Relaxed structures: LaAlO3

Shear strain was applied to LaAlO3 between [100] and [010]. The strain is the decrease of the right angle between them, in hundredths of a radian. Indices refer to the conventional cell of the ordered crystal (Imma). Only the atoms relaxed in the strained cells.

LaAlO3 (Imma), relaxed in AM05 (SIESTA):
{"group": "Imma", "cell": {"a": 5.352, "b": 7.562, "c": 5.371}, "sites": [["Al", "4b", 0, 0, 0.5], ["La", "4e", 0, 0.25, 0.9992], ["O", "4e", 0, 0.25, 0.4632], ["O", "8g", 0.25, 0.0188, 0.75]]}

LaAlO3 (Imma), +1.12% shear strain between [100] and [010], relaxed in PBEsol (VASP):
{"group": "C2/c", "cell": {"a": 9.189, "b": 5.362, "c": 5.339, "beta": 124.88}, "sites": [["Al", "4c", 0.25, 0.25, 0], ["La", "4e", 0, 0.2508, 0.25], ["O", "4e", 0, 0.2083, 0.75], ["O", "8f", 0.2287, 0.4879, 0.7166]]}

LaAlO3 (Imma), +1.12% shear strain between [100] and [010], relaxed in AM05 (SIESTA):
{"group": "C2/c", "cell": {"a": 9.216, "b": 5.371, "c": 5.352, "beta": 124.86}, "sites": [["Al", "4c", 0.25, 0.25, 0], ["La", "4e", 0, 0.2505, 0.25], ["O", "4e", 0, 0.2165, 0.75], ["O", "8f", 0.233, 0.4875, 0.7205]]}

LaAlO3 (Imma), +2.25% shear strain between [100] and [010], relaxed in PBEsol (VASP):
{"group": "C2/c", "cell": {"a": 9.139, "b": 5.362, "c": 5.339, "beta": 124.44}, "sites": [["Al", "4c", 0.25, 0.25, 0], ["La", "4e", 0, 0.2505, 0.25], ["O", "4e", 0, 0.2104, 0.75], ["O", "8f", 0.2299, 0.483, 0.7128]]}

LaAlO3 (Imma), +2.25% shear strain between [100] and [010], relaxed in AM05 (SIESTA):
{"group": "C2/c", "cell": {"a": 9.167, "b": 5.371, "c": 5.353, "beta": 124.43}, "sites": [["Al", "4c", 0.25, 0.25, 0], ["La", "4e", 0, 0.2503, 0.25], ["O", "4e", 0, 0.2185, 0.75], ["O", "8f", 0.2341, 0.4831, 0.7172]]}

LaAlO3 (Imma), +3.38% shear strain between [100] and [010], relaxed in PBEsol (VASP):
{"group": "C2/c", "cell": {"a": 9.09, "b": 5.362, "c": 5.339, "beta": 124.01}, "sites": [["Al", "4c", 0.25, 0.25, 0], ["La", "4e", 0, 0.2505, 0.25], ["O", "4e", 0, 0.2121, 0.75], ["O", "8f", 0.2308, 0.4796, 0.7104]]}

LaAlO3 (Imma), +3.38% shear strain between [100] and [010], relaxed in AM05 (SIESTA):
{"group": "C2/c", "cell": {"a": 9.118, "b": 5.371, "c": 5.353, "beta": 123.99}, "sites": [["Al", "4c", 0.25, 0.25, 0], ["La", "4e", 0, 0.2506, 0.25], ["O", "4e", 0, 0.218, 0.75], ["O", "8f", 0.2337, 0.4817, 0.7153]]}
